Relaxed structures: RhCu5

In RhCu5, every Cu atom was replaced by Co or Ag. Each began in the structure of RhCu5, and the atoms and the lattice relaxed within its symmetry.

RhCu5 (P4/mmm), relaxed in HSEsol (our DFT code):
{"group": "P4/mmm", "cell": {"a": 2.574, "c": 10.716}, "sites": [["Cu", "1d", 0.5, 0.5, 0.5], ["Cu", "2g", 0, 0, 0.3371], ["Cu", "2h", 0.5, 0.5, 0.1741], ["Rh", "1a", 0, 0, 0]]}

RhCu5 (P4/mmm), relaxed in HSE06 (our DFT code):
{"group": "P4/mmm", "cell": {"a": 2.604, "c": 10.875}, "sites": [["Cu", "1d", 0.5, 0.5, 0.5], ["Cu", "2g", 0, 0, 0.3365], ["Cu", "2h", 0.5, 0.5, 0.1731], ["Rh", "1a", 0, 0, 0]]}

RhCu5 (P4/mmm), relaxed in LDA (SIESTA):
{"group": "P4/mmm", "cell": {"a": 2.568, "c": 10.294}, "sites": [["Cu", "1d", 0.5, 0.5, 0.5], ["Cu", "2g", 0, 0, 0.3396], ["Cu", "2h", 0.5, 0.5, 0.1785], ["Rh", "1a", 0, 0, 0]]}

RhCo5 (P4/mmm), spin-polarized, relaxed in PBEsol (our DFT code):
{"group": "P4/mmm", "cell": {"a": 2.53, "c": 10.373}, "sites": [["Co", "1d", 0.5, 0.5, 0.5], ["Co", "2g", 0, 0, 0.3394], ["Co", "2h", 0.5, 0.5, 0.18], ["Rh", "1a", 0, 0, 0]]}

RhCo5 (P4/mmm), spin-polarized, relaxed in r2SCAN+rVV10 (our DFT code):
{"group": "P4/mmm", "cell": {"a": 2.557, "c": 10.421}, "sites": [["Co", "1d", 0.5, 0.5, 0.5], ["Co", "2g", 0, 0, 0.3398], ["Co", "2h", 0.5, 0.5, 0.1792], ["Rh", "1a", 0, 0, 0]]}

RhCo5 (P4/mmm), spin-polarized, relaxed in HSE06 (our DFT code):
{"group": "P4/mmm", "cell": {"a": 2.599, "c": 10.568}, "sites": [["Co", "1d", 0.5, 0.5, 0.5], ["Co", "2g", 0, 0, 0.339], ["Co", "2h", 0.5, 0.5, 0.1741], ["Rh", "1a", 0, 0, 0]]}

RhAg5 (P4/mmm), spin-polarized, relaxed in PBEsol (our DFT code):
{"group": "P4/mmm", "cell": {"a": 2.804, "c": 12.257}, "sites": [["Ag", "1d", 0.5, 0.5, 0.5], ["Ag", "2g", 0, 0, 0.3299], ["Ag", "2h", 0.5, 0.5, 0.1604], ["Rh", "1a", 0, 0, 0]]}

RhAg5 (P4/mmm), spin-polarized, relaxed in r2SCAN+rVV10 (our DFT code):
{"group": "P4/mmm", "cell": {"a": 2.815, "c": 12.358}, "sites": [["Ag", "1d", 0.5, 0.5, 0.5], ["Ag", "2g", 0, 0, 0.33], ["Ag", "2h", 0.5, 0.5, 0.1606], ["Rh", "1a", 0, 0, 0]]}

RhAg5 (P4/mmm), spin-polarized, relaxed in HSEsol (our DFT code):
{"group": "P4/mmm", "cell": {"a": 2.797, "c": 12.483}, "sites": [["Ag", "1d", 0.5, 0.5, 0.5], ["Ag", "2g", 0, 0, 0.3301], ["Ag", "2h", 0.5, 0.5, 0.1606], ["Rh", "1a", 0, 0, 0]]}

RhAg5 (P4/mmm), spin-polarized, relaxed in HSE06 (our DFT code):
{"group": "P4/mmm", "cell": {"a": 2.836, "c": 12.719}, "sites": [["Ag", "1d", 0.5, 0.5, 0.5], ["Ag", "2g", 0, 0, 0.3299], ["Ag", "2h", 0.5, 0.5, 0.16], ["Rh", "1a", 0, 0, 0]]}

RhAg5 (P4/mmm), spin-polarized, relaxed in LDA (SIESTA):
{"group": "P4/mmm", "cell": {"a": 2.775, "c": 12.094}, "sites": [["Ag", "1d", 0.5, 0.5, 0.5], ["Ag", "2g", 0, 0, 0.3302], ["Ag", "2h", 0.5, 0.5, 0.1611], ["Rh", "1a", 0, 0, 0]]}

RhCo5 (P4/mmm), held on the lattice of RhCu5, spin-polarized, relaxed in r2SCAN (our DFT code):
{"group": "P4/mmm", "cell": {"a": 2.597, "c": 10.6}, "sites": [["Co", "1d", 0.5, 0.5, 0.5], ["Co", "2g", 0, 0, 0.3398], ["Co", "2h", 0.5, 0.5, 0.1779], ["Rh", "1a", 0, 0, 0]]}

RhCo5 (P4/mmm), held on the lattice of RhCu5, spin-polarized, relaxed in PBEsol (our DFT code):
{"group": "P4/mmm", "cell": {"a": 2.584, "c": 10.575}, "sites": [["Co", "1d", 0.5, 0.5, 0.5], ["Co", "2g", 0, 0, 0.3392], ["Co", "2h", 0.5, 0.5, 0.1795], ["Rh", "1a", 0, 0, 0]]}

RhCo5 (P4/mmm), held on the lattice of RhCu5, spin-polarized, relaxed in r2SCAN+rVV10 (our DFT code):
{"group": "P4/mmm", "cell": {"a": 2.587, "c": 10.547}, "sites": [["Co", "1d", 0.5, 0.5, 0.5], ["Co", "2g", 0, 0, 0.3397], ["Co", "2h", 0.5, 0.5, 0.1782], ["Rh", "1a", 0, 0, 0]]}

RhCo5 (P4/mmm), held on the lattice of RhCu5, spin-polarized, relaxed in HSE06 (our DFT code):
{"group": "P4/mmm", "cell": {"a": 2.605, "c": 10.874}, "sites": [["Co", "1d", 0.5, 0.5, 0.5], ["Co", "2g", 0, 0, 0.3387], ["Co", "2h", 0.5, 0.5, 0.1728], ["Rh", "1a", 0, 0, 0]]}
